Relaxed structures: HfNb2CN2

Films of HfNb2CN2 with (010) faces were cut to different thicknesses. Each has the bulk's composition, and bare surfaces. Indices refer to the conventional cell of the ordered crystal (Imm2). The in-plane lattice was held at the bulk's, and all atoms relaxed.

The (010) surface of HfNb2CN2 (Imm2), 4.4 Å film, relaxed in PBEsol (VASP):
12
Lattice="9.5724 0 0 0 3.1356 0 0 0 15.201" pbc="T T F"
C 4.818 1.565 6.321
N 1.552 1.565 6.36
Hf 3.189 3.133 6.46
N 8.012 1.565 6.636
Nb 0.05 3.133 6.688
Nb 6.311 3.134 6.668
Nb 1.525 1.565 8.533
Nb 4.836 1.565 8.513
N 3.226 3.133 8.564
Hf 7.975 1.565 8.741
N 6.338 3.133 8.841
C 0.032 3.133 8.88

The (010) surface of HfNb2CN2 (Imm2), 6.6 Å film, relaxed in PBEsol (VASP):
18
Lattice="9.5724 0 0 0 3.1356 0 0 0 17.4019" pbc="T T F"
N 1.57 1.565 6.417
C 4.81 1.565 6.385
N 8.025 1.565 6.434
Hf 3.192 3.132 6.594
Nb 0.015 3.132 6.671
Nb 6.328 3.132 6.675
Nb 1.503 1.565 8.701
Nb 4.858 1.565 8.701
Hf 7.976 1.565 8.701
N 3.197 3.132 8.701
N 6.405 3.132 8.701
C 9.545 3.132 8.701
Nb 0.015 3.132 10.731
Nb 6.328 3.132 10.727
Hf 3.192 3.132 10.808
N 1.57 1.565 10.985
C 4.81 1.565 11.017
N 8.025 1.565 10.968

The (010) surface of HfNb2CN2 (Imm2), 8.8 Å film, relaxed in PBEsol (VASP):
24
Lattice="9.5724 0 0 0 3.1356 0 0 0 19.6029" pbc="T T F"
N 1.56 1.564 6.412
C 4.822 1.564 6.375
N 8.017 1.564 6.473
Hf 3.2 3.132 6.542
Nb 0.006 3.132 6.648
Nb 6.334 3.132 6.644
N 3.197 3.132 8.637
Nb 1.492 1.564 8.65
Nb 4.865 1.564 8.678
Hf 7.977 1.564 8.727
N 6.419 3.132 8.745
C 9.546 3.132 8.735
N 1.632 1.564 10.858
C 4.76 1.564 10.868
Nb 0.079 3.132 10.925
Hf 3.191 3.132 10.876
N 7.983 1.564 10.966
Nb 6.278 3.132 10.953
Nb 1.547 1.564 12.959
Nb 4.792 1.564 12.955
Hf 7.986 1.564 13.061
N 3.23 3.132 13.13
C 0.036 3.132 13.227
N 6.346 3.132 13.191
